Relaxed structures: PtNiSi2

Biaxial strain was applied to PtNiSi2 in the (010) plane. Positive strain is tensile. Indices refer to the conventional cell of the ordered crystal (Pmc21). The atoms and the rest of the lattice relaxed, so that the only stress is the imposed one.

PtNiSi2 (Pmc21), -2% biaxial strain in the (010) plane, relaxed in LDA (VASP):
{"group": "Pmc2_1", "cell": {"a": 3.356, "b": 5.875, "c": 5.233}, "sites": [["Ni", "2b", 0.5, 0.4476, 0.4921], ["Pt", "2a", 0, 0.0686, 0.5001], ["Si", "2a", 0, 0.3546, 0.1826], ["Si", "2b", 0.5, 0.1935, 0.8251]]}

PtNiSi2 (Pmc21), -1% biaxial strain in the (010) plane, relaxed in LDA (VASP):
{"group": "Pmc2_1", "cell": {"a": 3.39, "b": 5.811, "c": 5.286}, "sites": [["Ni", "2b", 0.5, 0.4471, 0.4928], ["Pt", "2a", 0, 0.0691, 0.5003], ["Si", "2a", 0, 0.3558, 0.1821], ["Si", "2b", 0.5, 0.1914, 0.8249]]}

PtNiSi2 (Pmc21), +1% biaxial strain in the (010) plane, relaxed in LDA (VASP):
{"group": "Pmc2_1", "cell": {"a": 3.459, "b": 5.696, "c": 5.393}, "sites": [["Ni", "2b", 0.5, 0.4469, 0.4949], ["Pt", "2a", 0, 0.0702, 0.5003], ["Si", "2a", 0, 0.3575, 0.181], ["Si", "2b", 0.5, 0.1869, 0.8238]]}

PtNiSi2 (Pmc21), +2% biaxial strain in the (010) plane, relaxed in LDA (VASP):
{"group": "Pmc2_1", "cell": {"a": 3.493, "b": 5.642, "c": 5.447}, "sites": [["Ni", "2b", 0.5, 0.4471, 0.4963], ["Pt", "2a", 0, 0.0708, 0.5], ["Si", "2a", 0, 0.3584, 0.1804], ["Si", "2b", 0.5, 0.1847, 0.8233]]}

PtNiSi2 (Pmc21), +2% biaxial strain in the (010) plane, other dimensions held, relaxed in LDA (VASP):
{"group": "Pmc2_1", "cell": {"a": 3.493, "b": 5.752, "c": 5.447}, "sites": [["Ni", "2b", 0.5, 0.4489, 0.497], ["Pt", "2a", 0, 0.0695, 0.4986], ["Si", "2a", 0, 0.3565, 0.1825], ["Si", "2b", 0.5, 0.1861, 0.822]]}
